Relaxed structures: MgCdTe2

In MgCdTe2, every Te atom was replaced by S or Se. Each began in the structure of MgCdTe2, and the atoms and the lattice relaxed within its symmetry.

MgCdTe2 (Cm), relaxed in HSE06 (VASP):
{"group": "Cm", "cell": {"a": 15.055, "b": 9.207, "c": 10.959, "beta": 133.35}, "sites": [["Cd", "2a", 0.0836, 0.5, 0.6664], ["Cd", "2a", 0.1666, 0, 0.3334], ["Cd", "4b", 0.4181, 0.2495, 0.8353], ["Mg", "2a", 0.0814, 0, 0.6657], ["Mg", "2a", 0.1676, 0.5, 0.3327], ["Mg", "4b", 0.3336, 0.251, 0.1681], ["Te", "2a", 0.2685, 0, 0.6674], ["Te", "2a", 0.271, 0.5, 0.6632], ["Te", "2a", 0.3534, 0, 0.3295], ["Te", "2a", 0.3543, 0.5, 0.3333], ["Te", "4b", 0.0207, 0.2532, 0.17], ["Te", "4b", 0.1075, 0.2476, 0.8362]]}

MgCdTe2 (Cm), relaxed in PBEsol (VASP):
{"group": "Cm", "cell": {"a": 14.953, "b": 9.143, "c": 10.885, "beta": 133.34}, "sites": [["Cd", "2a", 0.3325, 0, 0.6662], ["Cd", "2a", 0.4163, 0.5, 0.333], ["Cd", "4b", 0.0821, 0.2496, 0.1651], ["Mg", "2a", 0.3329, 0.5, 0.6672], ["Mg", "2a", 0.4183, 0, 0.3343], ["Mg", "4b", 0.1666, 0.2514, 0.8321], ["Te", "2a", 0.1458, 0, 0.6689], ["Te", "2a", 0.1458, 0.5, 0.6663], ["Te", "2a", 0.2289, 0.5, 0.335], ["Te", "2a", 0.2305, 0, 0.3327], ["Te", "4b", 0.3936, 0.2484, 0.1647], ["Te", "4b", 0.4792, 0.2516, 0.831]]}

MgCdTe2 (Cm), relaxed in r2SCAN (VASP):
{"group": "Cm", "cell": {"a": 15.059, "b": 9.201, "c": 10.959, "beta": 133.36}, "sites": [["Cd", "2a", 0.0835, 0.5, 0.6667], ["Cd", "2a", 0.167, 0, 0.3333], ["Cd", "4b", 0.4182, 0.2496, 0.8352], ["Mg", "2a", 0.0813, 0, 0.6654], ["Mg", "2a", 0.1675, 0.5, 0.3326], ["Mg", "4b", 0.3337, 0.2513, 0.1683], ["Te", "2a", 0.2684, 0, 0.6672], ["Te", "2a", 0.2706, 0.5, 0.6631], ["Te", "2a", 0.3535, 0, 0.3294], ["Te", "2a", 0.3541, 0.5, 0.3334], ["Te", "4b", 0.0206, 0.2531, 0.17], ["Te", "4b", 0.1076, 0.2473, 0.8363]]}

MgCdS2 (Cm), relaxed in HSE06 (VASP):
{"group": "Cm", "cell": {"a": 13.256, "b": 8.19, "c": 9.706, "beta": 133.05}, "sites": [["Cd", "2a", 0.0835, 0.5, 0.665], ["Cd", "2a", 0.1647, 0, 0.3326], ["Cd", "4b", 0.4183, 0.2484, 0.8368], ["Mg", "2a", 0.0784, 0, 0.6649], ["Mg", "2a", 0.1675, 0.5, 0.3314], ["Mg", "4b", 0.3332, 0.2507, 0.1689], ["S", "2a", 0.2648, 0, 0.667], ["S", "2a", 0.272, 0.5, 0.6576], ["S", "2a", 0.3525, 0, 0.3244], ["S", "2a", 0.3544, 0.5, 0.332], ["S", "4b", 0.0208, 0.2576, 0.1732], ["S", "4b", 0.1119, 0.2449, 0.839]]}

MgCdS2 (Cm), relaxed in PBEsol (VASP):
{"group": "Cm", "cell": {"a": 13.176, "b": 8.143, "c": 9.645, "beta": 133.02}, "sites": [["Cd", "2a", 0.3345, 0, 0.6669], ["Cd", "2a", 0.4167, 0.5, 0.3349], ["Cd", "4b", 0.0816, 0.2484, 0.1633], ["Mg", "2a", 0.3327, 0.5, 0.6683], ["Mg", "2a", 0.4217, 0, 0.3354], ["Mg", "4b", 0.167, 0.2514, 0.8314], ["S", "2a", 0.1456, 0.5, 0.6677], ["S", "2a", 0.1469, 0, 0.6745], ["S", "2a", 0.2277, 0.5, 0.3404], ["S", "2a", 0.2343, 0, 0.3328], ["S", "4b", 0.3891, 0.2458, 0.1619], ["S", "4b", 0.479, 0.2562, 0.8275]]}

MgCdS2 (Cm), relaxed in r2SCAN (VASP):
{"group": "Cm", "cell": {"a": 13.247, "b": 8.179, "c": 9.698, "beta": 133.07}, "sites": [["Cd", "2a", 0.0833, 0.5, 0.6651], ["Cd", "2a", 0.1648, 0, 0.3324], ["Cd", "4b", 0.4185, 0.2484, 0.837], ["Mg", "2a", 0.0783, 0, 0.6645], ["Mg", "2a", 0.1676, 0.5, 0.3314], ["Mg", "4b", 0.3333, 0.251, 0.169], ["S", "2a", 0.2646, 0, 0.6667], ["S", "2a", 0.2717, 0.5, 0.6573], ["S", "2a", 0.3524, 0, 0.324], ["S", "2a", 0.3543, 0.5, 0.332], ["S", "4b", 0.0207, 0.2578, 0.1734], ["S", "4b", 0.1121, 0.2445, 0.8392]]}

MgCdSe2 (Cm), relaxed in HSE06 (VASP):
{"group": "Cm", "cell": {"a": 13.918, "b": 8.565, "c": 10.167, "beta": 133.16}, "sites": [["Cd", "2a", 0.0834, 0.5, 0.6653], ["Cd", "2a", 0.1654, 0, 0.3328], ["Cd", "4b", 0.4184, 0.2487, 0.8364], ["Mg", "2a", 0.0792, 0, 0.6649], ["Mg", "2a", 0.1678, 0.5, 0.3318], ["Mg", "4b", 0.3334, 0.251, 0.1687], ["Se", "2a", 0.2658, 0, 0.6671], ["Se", "2a", 0.2715, 0.5, 0.6593], ["Se", "2a", 0.3526, 0, 0.3257], ["Se", "2a", 0.3544, 0.5, 0.3324], ["Se", "4b", 0.0207, 0.2564, 0.1724], ["Se", "4b", 0.1105, 0.2456, 0.8382]]}

MgCdSe2 (Cm), relaxed in PBEsol (VASP):
{"group": "Cm", "cell": {"a": 13.843, "b": 8.52, "c": 10.109, "beta": 133.14}, "sites": [["Cd", "2a", 0.3338, 0, 0.6669], ["Cd", "2a", 0.4167, 0.5, 0.3344], ["Cd", "4b", 0.0816, 0.2487, 0.1638], ["Mg", "2a", 0.3324, 0.5, 0.6679], ["Mg", "2a", 0.4209, 0, 0.3353], ["Mg", "4b", 0.1668, 0.2516, 0.8316], ["Se", "2a", 0.1457, 0.5, 0.6673], ["Se", "2a", 0.1467, 0, 0.6731], ["Se", "2a", 0.2282, 0.5, 0.3388], ["Se", "2a", 0.2333, 0, 0.3329], ["Se", "4b", 0.3905, 0.2465, 0.1627], ["Se", "4b", 0.4791, 0.255, 0.8283]]}
